Relaxed structures from a DFT study of Ru on Al's site in LaAlO3 (R-3c)

They can include metastable forms and reference structures, such as a clean host or a free molecule. Learned potentials proposed many of the starting structures, and made any amorphous part.

A periodic cell (Al15La16O48Ru, charge -1), relaxed in r2SCAN:
80
Lattice="-5.3688 3.0997 8.7405 -5.3688 -3.0997 -8.7405 0 -6.1993 8.7405" pbc="T T T"
La -5.372 -3.097 -5.547
Al -2.685 -1.55 -4.369
O -5.231 -4.644 -3.281
O -6.775 -2.438 -3.278
O -4.088 -2.202 -3.266
Al -5.368 -3.098 -2.189
La -5.367 -6.207 -1.072
O -6.642 -4.006 -1.102
O -3.955 -3.747 -1.092
O -5.523 -1.554 -1.089
La -8.063 -1.548 -1.071
La -2.676 -1.538 -1.067
Al -2.685 -4.65 0.001
Al -5.37 0 0.001
Ru -0.001 -0.001 0
O -6.782 -5.582 1.059
O -4.089 -5.215 1.148
O -7.847 -3.139 1.131
La -5.372 -3.1 1.09
O -2.5 -3.076 1.053
O -4.167 -0.93 1.138
O -6.813 -0.625 1.068
O -5.091 -7.637 1.16
O -9.441 -1.074 1.161
O -1.578 -0.572 1.17
Al -5.367 -6.164 2.211
Al -8.025 -1.57 2.212
Al -2.715 -1.565 2.209
O -6.65 -7.141 3.245
O -1.231 -2.184 3.246
O -3.957 -6.784 3.343
La -8.076 -4.669 3.281
La -2.652 -4.661 3.284
O -5.593 -4.647 3.285
O -9.267 -2.494 3.336
O -3.925 -2.524 3.272
O -6.596 -2.138 3.281
O -8.239 0.02 3.254
La -5.373 0.037 3.28
O -2.89 -0.038 3.347
Al -5.37 -3.1 4.37
Al -0.001 -3.1 4.371
Al -2.686 1.55 4.372
O -7.848 -6.161 5.395
O -1.471 -3.708 5.406
O -6.783 0.583 5.4
La -5.365 -6.233 5.464
O -2.499 -6.22 5.489
O -4.144 -4.06 5.461
O -9.509 -4.016 5.496
O -6.812 -3.675 5.47
O -5.145 -1.554 5.457
La -8.087 -1.541 5.459
La -2.66 -1.532 5.462
O -4.088 0.94 5.499
Al -8.024 -4.634 6.533
Al -2.715 -4.629 6.53
Al -5.372 -0.038 6.531
O -9.162 -5.627 7.571
O -6.572 -5.268 7.605
O -1.299 -5.127 7.579
O -2.893 -3.061 7.611
O -6.651 -0.984 7.596
O -5.649 1.436 7.581
O -3.927 -5.574 7.675
O -8.241 -3.124 7.689
La -5.368 -3.098 7.655
O -3.957 -0.617 7.684
Al -2.685 -1.551 8.742
La -8.067 -4.662 9.809
La -2.676 -4.65 9.812
O -5.217 -4.646 9.832
O -6.784 -2.453 9.836
O -4.098 -2.192 9.846
La -5.373 0.01 9.816
Al -5.371 -3.102 10.932
O -6.652 -3.999 12.007
O -3.963 -3.761 12.019
O -5.507 -1.555 12.023
La -5.365 -3.108 14.284

A periodic cell (Al15La16O48Ru, charge +1, atomic moments summing to 1.9 μB), relaxed in r2SCAN:
80
Lattice="-5.3688 3.0997 8.7405 -5.3688 -3.0997 -8.7405 0 -6.1993 8.7405" pbc="T T T"
La -5.378 -3.096 -5.419
Al -2.685 -1.55 -4.369
O -5.235 -4.64 -3.283
O -6.769 -2.429 -3.278
O -4.082 -2.206 -3.261
Al -5.368 -3.095 -2.185
La -5.363 -6.128 -1.106
O -6.658 -3.983 -1.108
O -3.971 -3.775 -1.094
La -8.005 -1.594 -1.106
O -5.494 -1.556 -1.084
La -2.729 -1.575 -1.106
Al -2.686 -4.649 0.001
Al -5.37 0 0.001
Ru -0.001 -0.001 0.001
O -5.109 -7.679 1.133
O -6.766 -5.56 1.067
O -4.084 -5.251 1.137
O -7.883 -3.114 1.11
La -5.369 -3.099 1.105
O -2.512 -3.061 1.051
O -9.49 -1.014 1.126
O -4.117 -0.9 1.117
O -6.812 -0.645 1.077
O -1.47 -0.569 1.175
Al -5.369 -6.159 2.213
Al -8.029 -1.57 2.21
Al -2.713 -1.566 2.213
O -6.652 -7.122 3.242
O -3.968 -6.817 3.326
La -2.683 -4.652 3.284
La -8.062 -4.648 3.286
O -5.566 -4.644 3.295
O -9.301 -2.466 3.303
O -3.948 -2.501 3.266
O -6.617 -2.173 3.284
O -1.256 -2.2 3.256
O -8.23 0.006 3.258
La -5.365 0.005 3.28
O -2.861 -0.03 3.326
Al -5.369 -3.099 4.372
Al -0.001 -3.101 4.371
Al -2.685 1.549 4.371
O -7.881 -6.17 5.416
O -1.439 -3.731 5.439
O -5.174 -1.554 5.447
O -6.77 0.618 5.416
La -5.378 -6.207 5.462
O -2.512 -6.205 5.484
O -9.483 -3.999 5.488
O -4.121 -4.03 5.457
O -6.791 -3.7 5.473
La -2.682 -1.552 5.456
La -8.056 -1.547 5.457
O -4.089 0.924 5.499
Al -8.026 -4.633 6.529
Al -2.709 -4.63 6.533
Al -5.371 -0.04 6.53
O -9.267 -5.631 7.568
O -6.622 -5.3 7.625
O -1.249 -5.185 7.618
La -5.368 -3.102 7.633
O -2.854 -3.086 7.633
O -6.655 -0.95 7.606
O -5.628 1.48 7.61
O -3.926 -5.557 7.666
O -8.226 -3.139 7.692
O -3.973 -0.64 7.675
Al -2.685 -1.55 8.742
La -8.005 -4.626 9.848
O -5.242 -4.644 9.827
La -2.732 -4.608 9.849
O -6.768 -2.424 9.835
O -4.081 -2.219 9.849
La -5.373 -0.073 9.849
Al -5.372 -3.104 10.927
O -6.657 -3.993 12.004
O -3.973 -3.773 12.022
O -5.506 -1.56 12.026
La -5.365 -3.099 14.167

A periodic cell (Al15La16O48Ru, charge +3, atomic moments summing to 1.9 μB), relaxed in r2SCAN:
80
Lattice="-5.3688 3.0997 8.7405 -5.3688 -3.0997 -8.7405 0 -6.1993 8.7405" pbc="T T T"
La -5.372 -3.093 -5.374
Al -2.685 -1.55 -4.369
O -5.255 -4.642 -3.286
O -6.76 -2.411 -3.277
O -4.078 -2.224 -3.267
Al -5.368 -3.1 -2.189
La -5.354 -6.08 -1.122
O -6.672 -3.958 -1.108
O -3.986 -3.801 -1.097
La -7.963 -1.615 -1.122
O -5.461 -1.558 -1.087
La -2.787 -1.597 -1.122
Al -2.686 -4.65 0.001
Al -5.369 0 0
Ru -0.001 -0.001 0.002
O -2.537 -3.053 1.049
O -5.14 -7.745 1.107
O -6.747 -5.559 1.06
O -4.076 -5.29 1.13
O -7.916 -3.106 1.108
La -5.368 -3.105 1.116
O -9.501 -0.957 1.091
O -4.099 -0.874 1.117
O -6.807 -0.667 1.07
O -1.436 -0.565 1.136
Al -5.369 -6.154 2.219
Al -8.011 -1.574 2.219
Al -2.725 -1.572 2.219
O -6.652 -7.117 3.233
O -1.262 -2.205 3.241
O -8.215 0.005 3.245
O -3.976 -6.845 3.308
La -2.693 -4.653 3.291
La -8.048 -4.64 3.29
O -5.542 -4.646 3.291
O -3.96 -2.483 3.27
O -9.316 -2.444 3.289
O -6.622 -2.19 3.285
La -5.359 -0.003 3.289
O -2.833 -0.028 3.317
Al -5.37 -3.1 4.372
Al -0.001 -3.1 4.371
Al -2.686 1.55 4.371
O -7.906 -6.172 5.426
O -6.764 0.644 5.435
La -5.378 -6.19 5.452
O -2.524 -6.205 5.498
O -9.478 -3.997 5.501
O -4.115 -4.009 5.458
O -1.423 -3.757 5.453
O -6.782 -3.716 5.473
O -5.198 -1.553 5.451
La -2.69 -1.56 5.454
La -8.049 -1.548 5.452
O -4.086 0.916 5.51
Al -8.015 -4.628 6.524
Al -2.727 -4.626 6.524
Al -5.371 -0.044 6.524
O -9.305 -5.634 7.607
O -6.641 -5.327 7.625
La -5.371 -3.1 7.624
O -2.824 -3.095 7.636
O -6.663 -0.911 7.613
O -5.6 1.547 7.636
O -3.93 -5.534 7.673
O -1.237 -5.243 7.652
O -8.202 -3.147 7.694
O -3.995 -0.642 7.683
Al -2.685 -1.55 8.741
O -5.278 -4.641 9.828
O -6.753 -2.397 9.839
La -7.951 -4.603 9.865
La -2.777 -4.586 9.864
O -4.067 -2.241 9.85
La -5.385 -0.116 9.863
Al -5.371 -3.1 10.932
O -6.663 -3.975 12.009
O -3.978 -3.787 12.018
O -5.484 -1.557 12.027
La -5.366 -3.11 14.113

A periodic cell (Al15La16O48Ru, atomic moments summing to 1 μB), relaxed in r2SCAN:
80
Lattice="-5.3688 3.0997 8.7405 -5.3688 -3.0997 -8.7405 0 -6.1993 8.7405" pbc="T T T"
La -5.378 -3.087 -5.482
Al -2.687 -1.553 -4.371
O -5.232 -4.644 -3.289
O -6.768 -2.435 -3.288
O -4.081 -2.207 -3.262
Al -5.366 -3.1 -2.195
La -5.364 -6.155 -1.085
O -6.656 -3.994 -1.113
O -3.967 -3.766 -1.093
La -8.029 -1.589 -1.093
O -5.513 -1.557 -1.093
La -2.704 -1.565 -1.09
Al -2.687 -4.654 -0.001
Al -5.371 -0.004 0
Ru -0.003 -0.005 0
O -2.5 -3.069 1.045
O -5.09 -7.634 1.148
O -6.773 -5.567 1.057
O -7.863 -3.132 1.119
La -5.374 -3.1 1.097
O -9.454 -1.058 1.114
O -4.14 -0.92 1.12
O -6.812 -0.64 1.072
O -4.082 -5.22 1.151
O -1.52 -0.576 1.168
Al -5.367 -6.158 2.211
Al -8.031 -1.574 2.205
Al -2.715 -1.569 2.205
O -6.658 -7.128 3.24
O -1.248 -2.194 3.248
O -8.247 0.011 3.246
O -3.965 -6.794 3.344
La -8.072 -4.662 3.281
La -2.665 -4.66 3.287
O -5.587 -4.645 3.29
O -9.294 -2.484 3.305
O -3.94 -2.515 3.265
O -6.614 -2.155 3.288
La -5.37 0.017 3.271
O -2.876 -0.036 3.331
Al -5.371 -3.104 4.369
Al -0.002 -3.103 4.37
Al -2.687 1.546 4.369
O -7.866 -6.172 5.41
O -1.449 -3.724 5.433
O -5.156 -1.562 5.449
O -6.777 0.585 5.393
La -5.369 -6.224 5.46
O -2.494 -6.22 5.494
O -9.493 -4.015 5.488
O -4.129 -4.049 5.455
O -6.802 -3.691 5.476
La -8.082 -1.55 5.456
La -2.665 -1.547 5.457
O -4.084 0.92 5.499
Al -8.027 -4.639 6.534
Al -2.711 -4.634 6.534
Al -5.375 -0.049 6.528
O -9.221 -5.633 7.571
O -6.602 -5.289 7.617
O -1.289 -5.15 7.626
La -5.371 -3.106 7.647
O -2.88 -3.076 7.621
O -6.661 -0.986 7.587
O -5.652 1.426 7.591
O -3.931 -5.567 7.666
O -8.242 -3.139 7.695
O -3.968 -0.641 7.679
Al -2.687 -1.554 8.74
La -8.038 -4.64 9.829
O -5.23 -4.65 9.831
La -2.714 -4.621 9.835
O -6.775 -2.439 9.834
La -5.376 -0.054 9.819
O -4.086 -2.213 9.853
Al -5.376 -3.107 10.933
O -6.66 -4.001 12.003
O -3.976 -3.771 12.029
O -5.51 -1.563 12.028
La -5.365 -3.118 14.224

A periodic cell (Al15La16O48Ru, charge +2, atomic moments summing to 2.8 μB), relaxed in r2SCAN:
80
Lattice="-5.3688 3.0997 8.7405 -5.3688 -3.0997 -8.7405 0 -6.1993 8.7405" pbc="T T T"
La -5.374 -3.099 -5.383
Al -2.685 -1.55 -4.369
O -5.24 -4.641 -3.286
O -6.765 -2.423 -3.28
O -4.081 -2.214 -3.265
Al -5.37 -3.1 -2.189
La -5.358 -6.099 -1.122
O -6.667 -3.975 -1.112
O -3.983 -3.794 -1.095
La -7.971 -1.615 -1.116
O -5.477 -1.561 -1.083
La -2.784 -1.59 -1.122
Al -2.686 -4.649 0.001
Al -5.37 0 0.001
Ru -0.002 -0.001 0
O -2.522 -3.053 1.045
O -5.13 -7.723 1.095
O -6.752 -5.565 1.057
O -4.079 -5.277 1.133
O -7.895 -3.11 1.108
La -5.37 -3.104 1.116
O -9.488 -0.972 1.103
O -4.108 -0.886 1.114
O -6.808 -0.655 1.074
O -1.46 -0.568 1.131
Al -5.369 -6.158 2.214
Al -8.02 -1.571 2.213
Al -2.719 -1.569 2.213
O -6.65 -7.127 3.229
O -1.259 -2.2 3.249
O -3.973 -6.842 3.305
La -8.054 -4.643 3.291
O -5.557 -4.649 3.296
La -2.692 -4.649 3.288
O -9.312 -2.458 3.288
O -3.956 -2.494 3.265
O -6.622 -2.185 3.286
O -8.221 0.002 3.258
La -5.367 -0.006 3.281
O -2.849 -0.027 3.315
Al -5.369 -3.1 4.372
Al -0.001 -3.1 4.371
Al -2.685 1.549 4.371
O -7.893 -6.174 5.427
O -5.183 -1.55 5.446
O -6.765 0.642 5.437
La -5.379 -6.196 5.456
O -2.521 -6.201 5.485
O -9.48 -4 5.494
O -4.117 -4.018 5.456
O -6.784 -3.707 5.477
O -1.428 -3.74 5.455
La -8.045 -1.55 5.453
La -2.69 -1.557 5.451
O -4.091 0.929 5.512
Al -8.019 -4.631 6.529
Al -2.719 -4.628 6.53
Al -5.37 -0.042 6.528
O -9.279 -5.631 7.613
O -6.63 -5.313 7.627
O -1.252 -5.226 7.641
La -5.365 -3.095 7.625
O -2.841 -3.09 7.636
O -6.66 -0.924 7.61
O -5.607 1.523 7.647
O -3.931 -5.548 7.667
O -8.216 -3.147 7.698
O -3.988 -0.633 7.686
Al -2.685 -1.55 8.742
O -5.259 -4.638 9.825
O -6.756 -2.406 9.835
La -7.948 -4.613 9.864
La -2.767 -4.586 9.86
O -4.072 -2.226 9.854
La -5.381 -0.101 9.865
Al -5.37 -3.1 10.931
O -6.657 -3.985 12.008
O -3.977 -3.778 12.024
O -5.501 -1.559 12.029
La -5.369 -3.098 14.129

A periodic cell (Al39La40O120Ru, charge -1), relaxed in r2SCAN:
200
Lattice="-2.6844 -4.6495 13.1107 8.0532 7.7492 8.7405 -13.4219 1.5498 4.3702" pbc="T T T"
Ru 0 0 0
La 0 -0.002 3.209
La -5.37 0.004 3.278
O -2.891 -0.024 3.331
O -1.267 2.176 3.274
O 1.426 2.513 3.327
Al -2.688 1.55 4.371
Al -8.042 1.553 4.37
La -2.673 -1.544 5.464
O -6.789 0.634 5.47
O -1.426 0.643 5.468
O -9.466 0.919 5.459
O -4.116 0.95 5.479
O 1.263 0.915 5.465
O -7.878 3.099 5.469
La -5.367 3.105 5.465
O -2.515 3.11 5.454
La 0.001 3.088 5.461
O 2.861 3.089 5.486
Al 0 -0.001 6.545
Al -5.364 0.004 6.556
Al -2.685 4.65 6.555
Al 2.687 4.648 6.557
O -1.257 -0.912 7.648
O -3.927 -0.617 7.627
O -0.16 1.55 7.649
O -10.901 1.558 7.647
La -8.052 1.564 7.649
La -2.682 1.553 7.644
O -9.316 3.74 7.649
O -3.948 3.724 7.634
O 1.418 3.735 7.647
O -6.613 -0.927 7.653
O -9.284 -0.612 7.657
O -5.543 1.551 7.657
O -6.632 4.025 7.656
O -1.266 4.01 7.651
O 4.102 4.023 7.659
La 5.379 6.21 7.668
Al -8.053 -1.55 8.741
Al -2.688 -1.545 8.737
Al -10.74 3.103 8.743
Al -5.367 3.101 8.739
Al -0.002 3.099 8.739
O -1.431 -2.455 9.834
O -4.15 -2.152 9.783
O -13.266 -0.002 9.832
La -10.75 0.002 9.834
O -7.874 -0.003 9.843
La -5.369 0.012 9.834
O -2.522 0.004 9.831
La -0.009 0.007 9.832
O -9.475 2.176 9.828
O -4.103 2.184 9.828
O 1.262 2.188 9.832
O -6.792 2.477 9.843
O -1.419 2.463 9.834
La -8.062 4.647 9.836
O -5.174 4.641 9.82
La 2.676 4.642 9.829
La -2.672 4.65 9.836
O 0.158 4.65 9.83
O -1.43 6.83 9.839
O 1.237 7.121 9.821
O 3.886 6.808 9.861
O 6.48 7.136 9.909
Al -5.407 -3.073 10.896
Al -2.684 1.548 10.925
Al 2.684 1.55 10.925
Al -8.057 1.55 10.928
Al -5.372 6.155 10.896
Al -0.004 6.202 10.926
Al 5.328 6.179 10.954
O -4.005 -3.591 11.946
O -10.912 -1.559 12.029
La -8.067 -1.552 12.021
La -2.681 -1.561 12.038
O -5.585 -1.509 11.987
O -0.163 -1.541 12.024
O -9.318 0.621 12.014
O -3.948 0.638 12.017
O 1.425 0.632 12.009
O -11.996 0.917 12.011
O -6.639 0.946 12.034
O -1.256 0.923 12.019
La -10.746 3.097 12.017
O -8.254 3.088 12.027
La -5.364 3.094 12.023
O -2.845 3.097 12.015
La 0.003 3.099 12.021
O 2.515 3.093 12.025
O -6.642 5.218 11.984
O 4.111 5.249 12.023
O -1.253 5.275 12.017
O -3.938 5.554 12.024
O 1.43 5.564 12.009
O -5.623 7.623 11.952
O -0.158 7.748 12.021
La -2.695 7.753 12.039
Al -10.74 0.002 13.109
Al -5.379 0.008 13.107
Al 0.007 0.008 13.113
Al -8.06 4.641 13.107
Al -2.674 4.642 13.114
Al 2.687 4.647 13.112
O -7.895 -3.099 14.2
La -5.358 -3.103 14.182
O -9.483 -0.915 14.212
O -4.115 -0.905 14.197
O -12.164 -0.6 14.198
O -6.8 -0.625 14.204
O -1.411 -0.568 14.238
O -10.569 1.556 14.196
La -8.057 1.552 14.199
O -5.208 1.553 14.207
La -2.688 1.555 14.199
O 0.2 1.562 14.194
La 2.693 1.553 14.204
O -6.796 3.727 14.202
O -1.414 3.704 14.187
O 3.943 3.733 14.21
O -9.479 4.018 14.213
O -4.105 4.011 14.204
O 1.265 4.028 14.207
O -7.89 6.191 14.197
La -5.372 6.212 14.184
O -2.467 6.159 14.233
La 0.015 6.2 14.202
O 2.859 6.209 14.192
O -2.43 -2.973 14.269
O -4.047 8.241 14.275
Al -8.049 -1.552 15.295
Al -13.381 -1.529 15.267
Al -2.681 -1.505 15.325
Al -5.369 3.102 15.296
Al 0.004 3.099 15.293
Al -2.646 7.723 15.325
O -14.533 -2.486 16.312
O -9.29 -2.471 16.4
O -11.939 -2.159 16.361
O -6.623 -2.18 16.382
La -10.73 0.008 16.392
O -8.211 -0.001 16.391
La -5.381 0 16.385
O -2.879 0.009 16.401
La 0.01 0.002 16.386
O -6.634 2.186 16.386
O -1.261 2.172 16.377
O -9.315 2.462 16.39
O -3.95 2.465 16.393
O 1.422 2.474 16.393
La -8.043 4.642 16.389
O -5.532 4.646 16.39
La -2.685 4.639 16.387
La 2.698 4.646 16.387
O -0.179 4.653 16.378
O 5.213 4.652 16.388
O -3.903 6.802 16.438
O -6.623 7.105 16.387
Al -2.687 1.549 17.482
Al 2.687 1.547 17.478
Al -8.052 1.55 17.481
Al -5.365 6.195 17.484
La -13.432 -1.559 18.554
O -12.155 0.627 18.561
O -6.787 0.639 18.57
O -1.421 0.624 18.565
O -9.472 0.914 18.574
O -4.105 0.925 18.587
O 1.263 0.91 18.572
O -7.894 3.1 18.572
La -5.374 3.097 18.577
O -2.51 3.099 18.563
La -0.002 3.083 18.572
O 2.848 3.091 18.574
O -4.126 5.266 18.594
O 1.231 5.261 18.564
O -6.797 5.562 18.572
O -1.439 5.576 18.569
Al -10.74 0.001 19.664
Al -2.689 4.645 19.665
Al -8.053 4.65 19.675
O -10.914 1.56 20.735
O -3.937 3.7 20.741
O -5.538 1.54 20.767
La -2.687 1.545 20.756
La -8.054 1.56 20.76
O -0.176 1.55 20.752
O -9.316 3.735 20.756
O 1.413 3.73 20.762
O -6.628 4.007 20.752
O -1.264 4.015 20.752
La -5.38 6.193 20.755
Al -5.365 3.1 21.85
Al -0.01 3.096 21.852
O -9.479 2.136 22.893
O -6.786 2.474 22.947
La -2.682 4.645 22.944
O -5.161 4.674 22.89
La -8.052 4.651 23.012

A periodic cell (Al39La40O120Ru, charge +1, atomic moments summing to 1.9 μB), relaxed in r2SCAN:
200
Lattice="-2.6844 -4.6495 13.1107 8.0532 7.7492 8.7405 -13.4219 1.5498 4.3702" pbc="T T T"
Ru 0 0 0
La -5.38 0 3.287
O -2.873 -0.017 3.31
La -0.009 0 3.336
O -1.266 2.174 3.266
O 1.418 2.488 3.302
Al -2.692 1.549 4.376
Al -8.056 1.553 4.369
La -2.69 -1.553 5.473
O -6.801 0.639 5.469
O -1.422 0.638 5.465
O -9.498 0.916 5.451
O -4.114 0.93 5.475
O 1.26 0.912 5.464
O -7.902 3.101 5.464
La -5.373 3.103 5.464
O -2.519 3.104 5.455
La -0.002 3.102 5.473
O 2.851 3.096 5.47
Al -5.37 0.003 6.557
Al -0.001 0.001 6.565
Al -2.684 4.649 6.555
Al 2.679 4.643 6.554
O -1.263 -0.914 7.649
O -3.941 -0.634 7.642
O -10.915 1.553 7.636
La -2.687 1.553 7.645
O -9.323 3.739 7.639
O -3.951 3.73 7.635
O 1.415 3.738 7.643
La 5.32 6.169 7.634
O -6.625 -0.919 7.65
O -9.303 -0.625 7.652
O -5.536 1.548 7.655
O -0.159 1.548 7.653
La -8.046 1.555 7.653
O -6.636 4.012 7.652
O -1.267 4.01 7.652
O 4.099 4.005 7.652
Al -8.053 -1.55 8.741
Al -2.685 -1.547 8.74
Al -10.741 3.103 8.742
Al -5.366 3.099 8.738
Al 0 3.1 8.74
O -1.423 -2.462 9.837
O -4.12 -2.176 9.821
O -13.265 0.005 9.828
La -10.736 -0.001 9.842
O -7.887 -0.002 9.836
La -5.373 0.008 9.826
O -2.525 0.001 9.838
La 0.005 0.014 9.829
O -9.474 2.182 9.823
O -4.1 2.187 9.825
O 1.269 2.193 9.83
O -6.788 2.465 9.84
O -1.416 2.462 9.836
La -8.058 4.64 9.828
O -5.189 4.644 9.821
La -2.675 4.644 9.822
La 2.676 4.638 9.836
O 0.158 4.65 9.831
O -1.421 6.84 9.837
O 3.939 6.828 9.844
O 1.262 7.111 9.829
O 6.579 7.161 9.908
Al -5.392 -3.082 10.903
Al -8.056 1.547 10.927
Al 2.685 1.55 10.926
Al -2.683 1.563 10.921
Al -5.37 6.163 10.901
Al 0.008 6.196 10.921
Al 5.338 6.18 10.954
O -3.926 -3.651 11.988
O -10.898 -1.557 12.025
O -0.17 -1.557 12.031
La -13.417 -1.547 12.009
La -8.06 -1.542 12.015
O -5.539 -1.542 12.009
La -2.669 -1.475 12.003
O -9.32 0.629 12.011
O -3.952 0.65 12.015
O 1.415 0.632 12.006
O -12 0.911 12.015
O -6.637 0.915 12.027
O -1.27 0.909 12.021
La -10.739 3.1 12.02
O -8.229 3.088 12.025
La -5.366 3.085 12.01
O -2.841 3.105 12.014
La 0.001 3.101 12.02
O 2.518 3.091 12.027
O -6.637 5.249 11.996
O -1.266 5.296 12.014
O 4.102 5.262 12.017
O -3.953 5.565 12.026
O 1.421 5.556 12.017
O -5.622 7.68 11.991
La -2.64 7.71 11.991
O -0.153 7.749 12.017
Al -10.736 0.004 13.11
Al -5.372 0.002 13.111
Al 0.004 0.01 13.114
Al -8.057 4.639 13.108
Al -2.68 4.647 13.11
Al 2.684 4.646 13.112
La -10.726 -3.099 14.195
O -7.9 -3.099 14.204
La -5.413 -3.061 14.229
O -2.431 -3.031 14.231
O -9.473 -0.907 14.205
O -4.1 -0.916 14.196
O -12.155 -0.613 14.205
O -6.786 -0.647 14.207
O -1.415 -0.599 14.226
La -8.051 1.548 14.203
O -5.212 1.545 14.208
La 2.687 1.55 14.203
O -10.569 1.558 14.195
La -2.686 1.565 14.209
O 0.177 1.562 14.197
O -6.782 3.741 14.201
O -1.416 3.734 14.195
O 3.947 3.739 14.207
O -9.468 4.019 14.216
O -4.1 4 14.206
O 1.268 4.02 14.211
La -5.385 6.125 14.219
O -7.884 6.207 14.191
O -2.514 6.191 14.212
La 0.008 6.193 14.206
O 2.845 6.206 14.197
O -4.126 8.301 14.234
Al -13.391 -1.531 15.268
Al -8.061 -1.546 15.301
Al -2.683 -1.514 15.32
Al -5.369 3.086 15.301
Al 0.003 3.102 15.295
Al -2.661 7.731 15.319
O -14.632 -2.511 16.314
O -9.315 -2.462 16.392
O -11.992 -2.179 16.378
O -6.632 -2.191 16.384
La -10.729 0.011 16.386
O -8.211 -0.001 16.391
La -5.378 0.006 16.397
O -2.864 0.006 16.401
La 0.004 0.009 16.394
O -6.637 2.188 16.386
O -1.265 2.184 16.381
O -9.321 2.456 16.392
O -3.952 2.462 16.396
O 1.421 2.467 16.399
La -8.057 4.636 16.393
O -5.527 4.648 16.384
La -2.68 4.642 16.396
O 5.212 4.644 16.394
O -0.166 4.652 16.386
La 2.683 4.651 16.38
O -3.933 6.826 16.401
O -6.631 7.111 16.385
Al -8.053 1.549 17.482
Al 2.688 1.546 17.48
Al -2.687 1.55 17.484
Al -5.368 6.196 17.481
La -13.374 -1.519 18.587
O -12.152 0.644 18.57
O -6.786 0.639 18.57
O -1.417 0.638 18.57
O -9.468 0.911 18.579
O -4.103 0.919 18.586
O 1.27 0.911 18.583
O -7.894 3.101 18.57
La -5.367 3.096 18.577
O -2.517 3.101 18.567
La -0.008 3.095 18.569
O 2.861 3.096 18.586
O -4.112 5.284 18.581
O 1.25 5.275 18.57
O -6.79 5.564 18.573
O -1.428 5.569 18.572
Al -10.732 0.006 19.668
Al -8.052 4.649 19.657
Al -2.683 4.646 19.664
O -3.939 3.719 20.747
La -8.05 1.548 20.75
O -5.534 1.545 20.767
La -2.681 1.546 20.757
O -0.151 1.548 20.758
O -10.904 1.553 20.752
O -9.313 3.737 20.757
O 1.445 3.734 20.77
O -6.631 4.011 20.757
O -1.252 4.011 20.753
Al -5.361 3.101 21.846
Al 0.003 3.096 21.853
O -9.472 2.161 22.92
La -8.044 4.648 22.885
O -5.181 4.667 22.912
O -6.787 2.476 22.955
